Relaxed structures: CsCl

A uniaxial stress strained CsCl along [110]. Positive strain is tensile. The atoms and the rest of the lattice relaxed, so that the only stress is the imposed one.

CsCl (Fm-3m), -2% uniaxial strain along [110], relaxed in PBEsol (Quantum ESPRESSO):
{"group": "Immm", "cell": {"a": 4.774, "b": 4.938, "c": 6.895}, "sites": [["Cl", "2c", 0, 0, 0.5], ["Cs", "2a", 0, 0, 0]]}

CsCl (Fm-3m), -1% uniaxial strain along [110], relaxed in PBEsol (Quantum ESPRESSO):
{"group": "Immm", "cell": {"a": 4.822, "b": 4.905, "c": 6.893}, "sites": [["Cl", "2c", 0, 0, 0.5], ["Cs", "2a", 0, 0, 0]]}

CsCl (Fm-3m), +1% uniaxial strain along [110], relaxed in PBEsol (Quantum ESPRESSO):
{"group": "Immm", "cell": {"a": 4.84, "b": 4.92, "c": 6.886}, "sites": [["Cl", "2c", 0, 0, 0.5], ["Cs", "2a", 0, 0, 0]]}

CsCl (Fm-3m), +2% uniaxial strain along [110], relaxed in PBEsol (Quantum ESPRESSO):
{"group": "Immm", "cell": {"a": 4.808, "b": 4.968, "c": 6.881}, "sites": [["Cl", "2c", 0, 0, 0.5], ["Cs", "2a", 0, 0, 0]]}

CsCl (Fm-3m), +2% uniaxial strain along [110], other dimensions held, relaxed in PBEsol (Quantum ESPRESSO):
{"group": "Immm", "cell": {"a": 4.871, "b": 4.968, "c": 6.889}, "sites": [["Cl", "2c", 0, 0, 0.5], ["Cs", "2a", 0, 0, 0]]}
